Relaxed structures: YGa6AlN8

One point defect at a time was put into YGa6AlN8: N vacancy (next to 3 Ga and 1 Y); Al interstitial. The perfect cell has 32 atoms. Its lattice was held, and the atoms relaxed.

A neutral N vacancy (next to 3 Ga and 1 Y) in YGa6AlN8 (P-42m), 32-atom cell, spin-polarized, relaxed in r2SCAN (VASP):
31
Lattice="-4.5842 4.5842 0 -4.5842 -4.5842 0 4.5842 0 9.1603" pbc="T T T"
Ga -2.29 -2.29 0.006
Al -4.579 0.005 0.023
N -1.086 1.126 1.041
N -3.458 3.498 1.041
N -3.463 -1.108 1.082
N -5.692 1.121 1.082
Ga -4.579 -2.286 2.192
Ga -6.87 0.005 2.192
Ga -2.256 -0.004 2.186
Ga -4.588 2.328 2.186
N -3.364 -3.364 3.336
N -5.801 -1.217 3.29
N -3.298 1.287 3.27
Y -0.143 -0.143 4.443
Ga -2.328 -2.328 4.645
Y -4.544 0.04 4.571
Ga -2.262 2.322 4.577
N 1.208 -1.215 5.829
N -1.215 1.208 5.829
N -1.243 -3.365 5.918
N -3.365 -1.243 5.918
Ga 0 -2.28 6.983
Ga -2.28 0 6.983
Ga 2.265 -0.013 6.983
Ga -0.013 2.265 6.983
N -1.093 -1.093 8.105
N -3.464 1.121 8.087
N 1.103 1.103 8.116
N -1.119 3.465 8.096
Al -4.58 0.004 9.138
Ga -2.287 -2.287 9.15

A neutral N vacancy (next to 3 Ga and 1 Y) in YGa6AlN8 (P-42m), 32-atom cell, spin-polarized, relaxed in PBEsol (VASP):
31
Lattice="-4.5724 4.5724 0 -4.5724 -4.5724 0 4.5724 0 9.1442" pbc="T T T"
Ga -2.285 -2.285 0.005
Al -4.568 0.004 0.025
N -3.451 -1.112 1.088
N -5.685 1.122 1.088
N -1.087 1.122 1.053
N -3.451 3.485 1.053
Ga -4.569 -2.281 2.196
Ga -6.854 0.003 2.196
Ga -2.255 -0.009 2.191
Ga -4.582 2.317 2.191
N -3.353 -3.353 3.339
N -5.786 -1.213 3.289
N -3.294 1.279 3.27
Y -0.137 -0.137 4.428
Ga -2.312 -2.312 4.625
Y -4.535 0.038 4.565
Ga -2.258 2.315 4.569
N 1.202 -1.205 5.812
N -1.205 1.202 5.812
N -1.237 -3.353 5.898
N -3.353 -1.237 5.898
Ga -0.001 -2.272 6.963
Ga -2.272 -0.001 6.963
Ga 2.26 -0.01 6.963
Ga -0.01 2.26 6.963
N -1.095 -1.095 8.088
N -3.451 1.121 8.066
N 1.104 1.104 8.098
N -1.12 3.452 8.074
Ga -2.282 -2.282 9.138
Al -4.57 0.003 9.123

A neutral Al interstitial in YGa6AlN8 (P-42m), 32-atom cell, spin-polarized, relaxed in r2SCAN (VASP):
33
Lattice="-4.5842 4.5842 0 -4.5842 -4.5842 0 4.5842 0 9.1603" pbc="T T T"
Al -9.148 0.008 0.005
Ga -2.285 -2.283 0.212
N -1.19 1.145 0.906
N -3.421 3.384 0.887
N -5.606 1.071 1.045
N -3.502 -1.032 1.057
Ga -4.724 -2.244 2.004
Ga -6.831 -0.129 1.991
Ga -2.293 0.091 2.107
Ga -4.464 2.267 2.079
N -3.514 -3.536 2.719
N -1.098 -1.175 3.017
N -5.85 -1.235 3.263
N -3.329 1.247 3.291
Ga -2.59 -2.191 3.658
Y 0.095 0.065 4.484
Ga -2.29 2.288 4.545
Y -4.531 -0.052 4.611
N 1.271 -1.26 5.845
N -1.243 1.249 5.845
Al -2.479 -2.447 5.931
N -1.037 -3.46 6.231
N -3.492 -1.039 6.37
Ga 0.171 -2.273 7.097
Ga 2.331 -0.18 7.058
Ga -2.257 0.164 7.13
Ga -0.191 2.305 7.106
N 1.116 1.092 7.951
N -1.043 -1.067 8.054
N -3.394 1.197 8.281
N -1.175 3.426 8.271
Ga -2.28 -2.297 8.989
Al 0.047 0.025 9.105

A neutral Al interstitial in YGa6AlN8 (P-42m), 32-atom cell, spin-polarized, relaxed in PBEsol (VASP):
33
Lattice="-4.5724 4.5724 0 -4.5724 -4.5724 0 4.5724 0 9.1442" pbc="T T T"
Al -9.121 0.01 0.004
Ga -2.278 -2.277 0.221
N -1.192 1.143 0.909
N -3.408 3.368 0.887
N -5.59 1.073 1.049
N -3.491 -1.029 1.059
Ga -4.712 -2.237 2.004
Ga -6.808 -0.132 1.989
Ga -2.287 0.089 2.111
Ga -4.45 2.265 2.087
N -3.509 -3.535 2.714
N -1.097 -1.173 3.031
N -5.831 -1.234 3.258
N -3.321 1.239 3.289
Ga -2.579 -2.204 3.667
Y 0.096 0.071 4.478
Ga -2.284 2.282 4.534
Y -4.529 -0.047 4.594
N 1.265 -1.255 5.826
N -1.24 1.245 5.828
Al -2.475 -2.441 5.958
N -1.022 -3.464 6.219
N -3.502 -1.017 6.349
Ga 2.33 -0.192 7.037
Ga 0.177 -2.27 7.077
Ga -2.257 0.171 7.109
Ga -0.204 2.306 7.081
N 1.122 1.101 7.91
N -1.046 -1.068 8.024
N -3.378 1.202 8.267
N -1.177 3.413 8.259
Ga -2.272 -2.292 8.97
Al 0.051 0.03 9.079
